Relaxed structures: Cu2InGaO4

In Cu2InGaO4, one In atom in 4 was replaced by Si, Cd or Pb. All runs used one cell of 32 atoms, in which the atoms and the lattice relaxed.

Si substituting for In in Cu2InGaO4 (P-3m1), 1 in 4, relaxed in PBEsol (VASP):
{"group": "P-3m1", "cell": {"a": 6.193, "c": 11.467}, "sites": [["Cu", "2d", "1/3", "2/3", 0.7591], ["Cu", "6i", 0.1473, 0.2945, 0.2464], ["Ga", "1a", 0, 0, 0], ["Ga", "3e", 0, 0.5, 0], ["In", "3f", 0, 0.5, 0.5], ["O", "2d", "1/3", "2/3", 0.5996], ["O", "2d", "1/3", "2/3", 0.9183], ["O", "6i", 0.1405, 0.281, 0.4098], ["O", "6i", 0.1659, 0.3318, 0.0861], ["Si", "1b", 0, 0, 0.5]]}

Pb substituting for In in Cu2InGaO4 (P-3m1), 1 in 4, spin-polarized, relaxed in PBEsol (VASP):
{"group": "P-3m1", "cell": {"a": 6.327, "c": 11.616}, "sites": [["Cu", "2d", "1/3", "2/3", 0.7584], ["Cu", "6i", 0.1799, 0.3598, 0.2385], ["Ga", "1a", 0, 0, 0], ["Ga", "3e", 0, 0.5, 0], ["In", "3f", 0, 0.5, 0.5], ["O", "2d", "1/3", "2/3", 0.5999], ["O", "2d", "1/3", "2/3", 0.9168], ["O", "6i", 0.1675, 0.3349, 0.0807], ["O", "6i", 0.1757, 0.3514, 0.3954], ["Pb", "1b", 0, 0, 0.5]]}
